Relaxed structures: WMoO6

In a sheet of WMoO6, every W atom was replaced by Cr, Se or Te. Each began in the structure of WMoO6, and the atoms and the in-plane lattice relaxed within its symmetry.

A sheet of WMoO6, relaxed in PBEsol (VASP):
8
Lattice="3.7146 0 0 0 3.8063 0 0 0 19.3215" pbc="T T F"
O 1.857 3.718 6.5
W 1.857 3.665 8.198
O 1.857 1.837 8.459
O 0 3.801 8.728
O 1.857 3.782 10.631
O 0 1.95 10.898
Mo 0 0.192 11.152
O 0 0.084 12.821

A sheet of SeMoO6, unstable to distortion according to a learned potential, relaxed in PBEsol (VASP):
8
Lattice="3.5228 0 0 0 3.8385 0 0 0 19.05" pbc="T T F"
O 1.761 3.625 6.161
Se 1.761 3.425 7.753
O 0 0.039 8.427
O 1.761 1.88 8.386
O 1.761 0.018 10.586
O 0 2.05 10.93
Mo 0 0.293 11.191
O 0 0.184 12.861

A sheet of SeMoO6, unstable to distortion according to a learned potential, relaxed in LDA (SIESTA):
8
Lattice="3.6307 0 0 0 3.7475 0 0 0 19.05" pbc="T T F"
O 1.815 3.52 6.263
Se 1.815 3.408 7.882
O 1.815 1.803 8.544
O 0 0.103 8.56
O 1.815 0.027 10.548
O 0 2.001 10.743
Mo 0 0.223 11.038
O 0 0.157 12.715

A sheet of TeMoO6, unstable to distortion according to a learned potential, relaxed in PBEsol (VASP):
8
Lattice="3.748 0 0 0 3.8026 0 0 0 19.2998" pbc="T T F"
O 1.874 3.752 6.38
Te 1.874 3.744 8.158
O 1.874 1.85 8.627
O 0 3.762 8.838
O 1.874 3.774 10.519
O 0 1.93 10.917
Mo 0 0.182 11.093
O 0 0.019 12.764

A sheet of SeMoO6, held on the lattice of WMoO6, relaxed in PBEsol (VASP):
8
Lattice="3.7146 0 0 0 3.8064 0 0 0 19.3215" pbc="T T F"
O 1.857 3.66 6.426
Se 1.857 3.466 8.018
O 1.857 1.89 8.613
O 0 0.019 8.669
O 1.857 0.027 10.736
O 0 1.998 10.906
Mo 0 0.223 11.174
O 0 0.135 12.844
